Relaxed structures: Zr6PtPd

Superlattices of Zr6PtPd and Hf6PtPd were built with (111) interfaces. Each has n planes of Zr and then n of Hf, and n was varied. Each stands free: its atoms and lattice relaxed, so the two kinds of layer share one in-plane lattice. The two pure crystals are given unstrained, in the same structure.

Zr6PtPd (Pm-3), relaxed in PBEsol:
{"group": "Pm-3", "cell": {"a": 5.397}, "sites": [["Pd", "1a", 0, 0, 0], ["Pt", "1b", 0.5, 0.5, 0.5], ["Zr", "6f", 0, 0.5, 0.2518]]}

Zr6PtPd (Pm-3), relaxed in HSE06:
{"group": "Pm-3", "cell": {"a": 5.45}, "sites": [["Pd", "1a", 0, 0, 0], ["Pt", "1b", 0.5, 0.5, 0.5], ["Zr", "6f", 0, 0.5, 0.2558]]}

Zr6PtPd (Pm-3), relaxed in HSE12s:
{"group": "Pm-3", "cell": {"a": 5.454}, "sites": [["Pd", "1a", 0, 0, 0], ["Pt", "1b", 0.5, 0.5, 0.5], ["Zr", "6f", 0, 0.5, 0.2558]]}

Hf3Zr3PtPd (R3), 1 + 1 superlattice, relaxed in PBEsol:
{"group": "R3", "cell": {"a": 7.6, "c": 9.304}, "sites": [["Hf", "9b", 0.001, 0.7515, 0.2505], ["Pd", "3a", 0, 0, 0.0014], ["Pt", "3a", 0, 0, 0.4989], ["Zr", "9b", 0.0828, 0.4152, 0.4161]]}

Hf3Zr3PtPd (R3), 1 + 1 superlattice, relaxed in HSE06:
{"group": "R3", "cell": {"a": 7.683, "c": 9.404}, "sites": [["Hf", "9b", 0.0024, 0.7525, 0.2514], ["Pd", "3a", 0, 0, 0.0008], ["Pt", "3a", 0, 0, 0.4995], ["Zr", "9b", 0.084, 0.4137, 0.4152]]}

Hf3Zr3PtPd (R3), 1 + 1 superlattice, relaxed in HSE12s:
{"group": "R3", "cell": {"a": 7.691, "c": 9.413}, "sites": [["Hf", "9b", 0.0024, 0.7525, 0.2514], ["Pd", "3a", 0, 0, 0.0008], ["Pt", "3a", 0, 0, 0.4994], ["Zr", "9b", 0.0841, 0.4138, 0.4152]]}

Hf3Zr3PtPd (R-3), 2 + 2 superlattice, relaxed in PBEsol:
{"group": "R-3", "cell": {"a": 7.604, "c": 18.589}, "sites": [["Hf", "18f", 0.006, 0.2484, 0.1262], ["Pd", "3a", 0, 0, 0], ["Pd", "3b", 0, 0, 0.5], ["Pt", "6c", 0, 0, 0.2468], ["Zr", "18f", 0.0071, 0.7494, 0.3749]]}

Hf3Zr3PtPd (R-3), 2 + 2 superlattice, relaxed in HSE06:
{"group": "R-3", "cell": {"a": 7.704, "c": 18.729}, "sites": [["Hf", "18f", 0.0097, 0.2473, 0.1272], ["Pd", "3a", 0, 0, 0], ["Pd", "3b", 0, 0, 0.5], ["Pt", "6c", 0, 0, 0.2456], ["Zr", "18f", 0.0108, 0.7505, 0.3741]]}

Hf3Zr3PtPd (R-3), 2 + 2 superlattice, relaxed in HSE12s:
{"group": "R-3", "cell": {"a": 7.711, "c": 18.747}, "sites": [["Hf", "18f", 0.0089, 0.2472, 0.1272], ["Pd", "3a", 0, 0, 0], ["Pd", "3b", 0, 0, 0.5], ["Pt", "6c", 0, 0, 0.2457], ["Zr", "18f", 0.0105, 0.7507, 0.3741]]}

Hf6PtPd (Pm-3), relaxed in PBEsol:
{"group": "Pm-3", "cell": {"a": 5.348}, "sites": [["Hf", "6f", 0, 0.5, 0.2514], ["Pd", "1a", 0, 0, 0], ["Pt", "1b", 0.5, 0.5, 0.5]]}

Hf6PtPd (Pm-3), relaxed in HSE06:
{"group": "Pm-3", "cell": {"a": 5.41}, "sites": [["Hf", "6f", 0, 0.5, 0.2534], ["Pd", "1a", 0, 0, 0], ["Pt", "1b", 0.5, 0.5, 0.5]]}

Hf6PtPd (Pm-3), relaxed in HSE12s:
{"group": "Pm-3", "cell": {"a": 5.417}, "sites": [["Hf", "6f", 0, 0.5, 0.2534], ["Pd", "1a", 0, 0, 0], ["Pt", "1b", 0.5, 0.5, 0.5]]}
